Relaxed structures: ThCu2Ge2

The outermost plane of Cu on both faces of a (100) film of ThCu2Ge2 was replaced by Ni, Ag or Au. The film has 20 atoms in its cell. They relaxed, at the in-plane lattice that an earlier step gave it.

A (100) film of ThCu2Ge2, about 8 Å thick (on the ordered crystal's own axes), relaxed in PBEsol:
20
Lattice="9.9724 0 0 0 4.144 0 0 0 19.216" pbc="T T F"
Ge 1.331 2.072 6.345
Ge 8.641 2.072 6.345
Cu 2.5 0 6.574
Cu 7.473 0 6.574
Th 4.986 2.072 6.655
Th 0 0 8.486
Ge 3.742 0 8.592
Ge 6.231 0 8.592
Cu 2.453 2.072 8.559
Cu 7.52 2.072 8.559
Ge 1.245 2.072 10.624
Ge 8.728 2.072 10.624
Cu 2.534 0 10.657
Cu 7.439 0 10.657
Th 4.986 2.072 10.73
Th 0 0 12.561
Cu 2.487 2.072 12.642
Cu 7.486 2.072 12.642
Ge 3.655 0 12.871
Ge 6.318 0 12.871

A (100) film of ThCu2Ge2, about 8 Å thick (on the ordered crystal's own axes), with Ni for the outermost Cu, relaxed in PBEsol:
20
Lattice="9.9724 0 0 0 4.144 0 0 0 19.5258" pbc="T T F"
Ge 1.42 2.072 6.419
Ge 8.552 2.072 6.419
Ni 2.439 0 6.927
Ni 7.533 0 6.927
Th 4.986 2.072 6.868
Th 0 0 8.506
Cu 2.501 2.072 8.618
Cu 7.472 2.072 8.618
Ge 3.741 0 8.853
Ge 6.232 0 8.853
Ge 1.246 2.072 10.673
Ge 8.727 2.072 10.673
Cu 2.485 0 10.908
Cu 7.487 0 10.908
Th 4.986 2.072 11.02
Ni 2.547 2.072 12.599
Ni 7.426 2.072 12.599
Th 0 0 12.657
Ge 3.566 0 13.106
Ge 6.406 0 13.106

A (100) film of ThCu2Ge2, about 8 Å thick (on the ordered crystal's own axes), with Ag for the outermost Cu, relaxed in PBEsol:
20
Lattice="9.9724 0 0 0 4.144 0 0 0 19.5258" pbc="T T F"
Ag 2.609 0 6.221
Ag 7.363 0 6.221
Ge 1.251 2.072 6.649
Ge 8.721 2.072 6.649
Th 4.986 2.072 6.725
Ge 3.725 0 8.63
Ge 6.248 0 8.63
Th 0 0 8.674
Cu 2.469 2.072 8.826
Cu 7.503 2.072 8.826
Cu 2.517 0 10.7
Cu 7.455 0 10.7
Ge 1.262 2.072 10.896
Th 4.986 2.072 10.851
Ge 8.711 2.072 10.896
Th 0 0 12.801
Ge 3.735 0 12.877
Ge 6.238 0 12.877
Ag 2.377 2.072 13.305
Ag 7.596 2.072 13.305

A (100) film of ThCu2Ge2, about 8 Å thick (on the ordered crystal's own axes), with Au for the outermost Cu, relaxed in PBEsol:
20
Lattice="9.9724 0 0 0 4.144 0 0 0 19.5258" pbc="T T F"
Au 2.71 0 6.397
Au 7.263 0 6.397
Ge 1.249 2.072 6.512
Ge 8.724 2.072 6.512
Th 4.986 2.072 6.673
Th 0 0 8.642
Cu 2.481 2.072 8.722
Cu 7.491 2.072 8.722
Ge 3.755 0 8.771
Ge 6.218 0 8.771
Cu 2.505 0 10.804
Cu 7.467 0 10.804
Ge 1.232 2.072 10.755
Ge 8.741 2.072 10.755
Th 4.986 2.072 10.884
Th 0 0 12.852
Ge 3.737 0 13.014
Ge 6.235 0 13.014
Au 2.276 2.072 13.129
Au 7.696 2.072 13.129
